Orthorhombic Ti3Hf2Zr3Si8 from first principles

Ti3Hf2Zr3Si8 was built from Ti3Hf2Nb3Si8 (Pmm2; itself made from TiSi by substitution) by replacing Nb by Zr.

How was it computed?
We optimised the atoms and lattice with plane-wave PBE in VASP, keeping the symmetry. We then ran r2SCAN (VASP) on the result. For comparison we relaxed it with the machine-learned potential PET-OMat-S.

Computing times, on virtual CPUs of a shared server
Method | k-points | One run
PBE (VASP) | 9×5×4 | 4.6 min on 4 CPUs
r2SCAN (VASP) | 9×5×4 | 5.5 min on 6 CPUs
PET-OMat-S | n/a | under 1 s on 1 CPU
One run is the wall time to compute the 16-atom cell from scratch, at fixed geometry with those k-points, plus any analysis of its bands, orbitals and charges, which differs between methods.

A machine-learned potential finds that this structure, once disturbed, distorts and gains at least 321 meV per atom. The density of states is a broadened average over interpolated bands, and can be 20% or more from the value at the Fermi level itself.

Where are the atoms?
Orthorhombic, Pmm2 (No. 25), with a = 3.795 Å, b = 7.526 Å, c = 9.467 Å
Si 2g (0, 0.235, 0.273), 2h (1/2, 0.246, 0.050), 2g (0, 0.236, 0.754), 2h (1/2, 0.239, 0.527)
Ti 1c (1/2, 0, 0.265), 1c (1/2, 0, 0.746), 1a (0, 0, 0.504)
Zr 1b (0, 1/2, 0.047), 1d (1/2, 1/2, 0.297), 1d (1/2, 1/2, 0.795)
Hf 1a (0, 0, 0.999), 1b (0, 1/2, 0.543)

What does the calculation predict?
Method | Formation energy (eV/atom) | Volume per atom (Å³) | Density of states within 0.4 eV of E_F (states/eV per atom)
PBE | −0.498 | 16.90 | 0.55
PET-OMat-S | −0.509 | 16.90 | n/a
r2SCAN | n/a | n/a | 0.48

It has no band gap in PBE, and the states at the Fermi level are mainly Ti d and Zr d.

What is known of its stability?
At 0 K, PET-OMat-S finds it unstable, with imaginary vibration at the zone centre (down to 85i cm⁻¹).